Crystal record: Pb2TiSnO6 (I4/m)

This crystal was built from Sr2TiSnO6 (I4/m; itself made from SrTiO3 by substitution) by replacing Sr by Pb.

PBEsol: plane-wave DFT (GPAW), gave the structure
SevenNet-0: machine-learned potential, relaxed for itself
r2SCAN+rVV10: meta-GGA DFT (VASP), at the PBEsol geometry

Computing times, on virtual CPUs of a shared server
Method | k-points | One run
PBEsol (GPAW) | 6×6×6 | 4.4 min on 4 CPUs
r2SCAN+rVV10 (VASP) | 6×6×6 | not given
SevenNet-0 | n/a | under 1 s on 1 CPU
One run is the wall time to compute the 10-atom cell from scratch, at fixed geometry with those k-points, plus any analysis of its bands, orbitals and charges, which differs between methods.

Spin-orbit coupling is left out of the properties listed below, though the crystal holds Pb.

The crystal is tetragonal (I4/m). Its primitive cell in POSCAR format:
Pb2TiSnO6
1.0
-2.8061 2.8061 4.0335
2.8061 -2.8061 4.0335
2.8061 2.8061 -4.0335
O Ti Pb Sn
6 1 2 1
Direct
0.7957 0.2838 0.0796
0.2838 0.2043 0.4881
0.7162 0.7957 0.5119
0.2043 0.7162 0.9204
0.7558 0.7558 0
0.2442 0.2442 0
0 0 0
0.75 0.25 0.5
0.25 0.75 0.5
0.5 0.5 0

At 0 K, local-orbital PBE in the program SIESTA finds it unstable, with imaginary vibration at the zone centre (down to 55i cm⁻¹).

Property | PBEsol | SevenNet-0 | r2SCAN+rVV10
Band gap (eV) | 2.26 | n/a | 2.72
Formation energy (eV/atom) | −1.906 | −1.877 | n/a
Volume per atom (Å³) | 12.70 | 13.23 | n/a
Harmonic-mean electron mass (m_e) | 0.328 | n/a | 0.370
Highest TO phonon at Γ (cm⁻¹) | n/a | 733 | n/a

In PBEsol the valence edge is mainly O p and Pb s.

A sample of this composition has been made, with a cell that fits P4mm (Jaffe et al., 1955).